Relaxed structures: Nb4Au

Films of Nb4Au with (100) faces were cut to different thicknesses. Each has the bulk's composition, and bare surfaces. Indices refer to the conventional cell of the ordered crystal (C2/m). On the cubic axes of the simpler crystal in which Nb and Au aren't told apart, (100) is of the type {211}. The in-plane lattice was held at the bulk's, and all atoms relaxed.

Nb4Au (C2/m), relaxed in PBEsol:
{"group": "C2/m", "cell": {"a": 13.527, "b": 4.725, "c": 2.724, "beta": 96.27}, "sites": [["Au", "2a", 0, 0, 0], ["Nb", "4i", 0.1001, 0.5, 0.4332], ["Nb", "4i", 0.2055, 0, 0.8164]]}

The (100) surface of Nb4Au (C2/m), 6.7 Å film, relaxed in r2SCAN:
5
Lattice="4.7965 0 0 0 2.7437 0 0 0 18.5263" pbc="T T F"
Nb 2.398 2.691 6.567
Nb 0 1.156 7.837
Au 2.398 1.999 9.263
Nb 0 0.099 10.689
Nb 2.398 1.307 11.96

The (100) surface of Nb4Au (C2/m), 6.7 Å film, relaxed in PBEsol:
5
Lattice="4.7246 0 0 0 2.7242 0 0 0 18.5263" pbc="T T F"
Nb 2.362 2.616 6.578
Nb 0 1.106 7.846
Au 2.362 1.985 9.263
Nb 0 0.14 10.681
Nb 2.362 1.354 11.948

The (100) surface of Nb4Au (C2/m), 13.4 Å film, relaxed in r2SCAN:
10
Lattice="4.7965 0 0 0 2.7437 0 0 0 25.2496" pbc="T T F"
Nb 2.398 2.33 6.544
Nb 0 0.985 7.83
Au 2.398 2.161 9.305
Nb 0 0.247 10.584
Nb 2.398 1.168 12.038
Nb 0 2.086 13.211
Nb 2.398 0.263 14.666
Au 0 1.093 15.945
Nb 2.398 2.269 17.42
Nb 0 0.924 18.705

The (100) surface of Nb4Au (C2/m), 13.4 Å film, relaxed in PBEsol:
10
Lattice="4.7246 0 0 0 2.7242 0 0 0 25.2496" pbc="T T F"
Nb 2.362 2.292 6.577
Nb 0 0.969 7.855
Au 2.362 2.155 9.314
Nb 0 0.251 10.598
Nb 2.362 1.166 12.029
Nb 0 2.065 13.221
Nb 2.362 0.256 14.651
Au 0 1.076 15.936
Nb 2.362 2.261 17.394
Nb 0 0.938 18.673

The (100) surface of Nb4Au (C2/m), 20.2 Å film, relaxed in r2SCAN:
15
Lattice="4.7965 0 0 0 2.7437 0 0 0 31.9729" pbc="T T F"
Nb 2.398 2.325 6.532
Nb 0 0.982 7.813
Au 2.398 2.157 9.289
Nb 0 0.246 10.565
Nb 2.398 1.177 12.023
Nb 0 2.079 13.201
Nb 2.398 0.231 14.636
Au 0 1.255 15.986
Nb 2.398 2.279 17.337
Nb 0 0.43 18.771
Nb 2.398 1.333 19.95
Nb 0 2.263 21.408
Au 2.398 0.352 22.684
Nb 0 1.527 24.16
Nb 2.398 0.184 25.441

The (100) surface of Nb4Au (C2/m), 20.2 Å film, relaxed in PBEsol:
15
Lattice="4.7246 0 0 0 2.7242 0 0 0 31.9729" pbc="T T F"
Nb 2.362 2.297 6.579
Nb 0 0.975 7.851
Au 2.362 2.155 9.313
Nb 0 0.254 10.594
Nb 2.362 1.174 12.029
Nb 0 2.058 13.222
Nb 2.362 0.223 14.641
Au 0 1.246 15.986
Nb 2.362 2.269 17.332
Nb 0 0.433 18.751
Nb 2.362 1.317 19.944
Nb 0 2.237 21.379
Au 2.362 0.337 22.66
Nb 0 1.516 24.122
Nb 2.362 0.195 25.394
